Relaxed structures: Pd7Ni

In Pd7Ni, one Ni atom in 4 was replaced by Co, Ag or Pt. All runs used one cell of 32 atoms, in which the atoms and the lattice relaxed.

Pd7Ni (Fm-3m), spin-polarized, relaxed in PBEsol:
{"group": "Fm-3m", "cell": {"a": 7.676}, "sites": [["Ni", "4a", 0, 0, 0], ["Pd", "4b", 0, 0, 0.5], ["Pd", "24d", 0, 0.25, 0.25]]}

Co substituting for Ni in Pd7Ni (Fm-3m), 1 in 4, spin-polarized, relaxed in PBEsol:
{"group": "Pm-3m", "cell": {"a": 7.677}, "sites": [["Co", "1a", 0, 0, 0], ["Ni", "3c", 0, 0.5, 0.5], ["Pd", "1b", 0.5, 0.5, 0.5], ["Pd", "3d", 0, 0, 0.5], ["Pd", "12i", 0, 0.2494, 0.2494], ["Pd", "12j", 0.2498, 0.2498, 0.5]]}

Ag substituting for Ni in Pd7Ni (Fm-3m), 1 in 4, spin-polarized, relaxed in PBEsol:
{"group": "Pm-3m", "cell": {"a": 7.705}, "sites": [["Ag", "1a", 0, 0, 0], ["Ni", "3c", 0, 0.5, 0.5], ["Pd", "1b", 0.5, 0.5, 0.5], ["Pd", "3d", 0, 0, 0.5], ["Pd", "12i", 0, 0.2548, 0.2548], ["Pd", "12j", 0.251, 0.251, 0.5]]}

Pt substituting for Ni in Pd7Ni (Fm-3m), 1 in 4, spin-polarized, relaxed in PBEsol:
{"group": "Pm-3m", "cell": {"a": 7.697}, "sites": [["Ni", "3c", 0, 0.5, 0.5], ["Pd", "1b", 0.5, 0.5, 0.5], ["Pd", "3d", 0, 0, 0.5], ["Pd", "12i", 0, 0.253, 0.253], ["Pd", "12j", 0.2508, 0.2508, 0.5], ["Pt", "1a", 0, 0, 0]]}
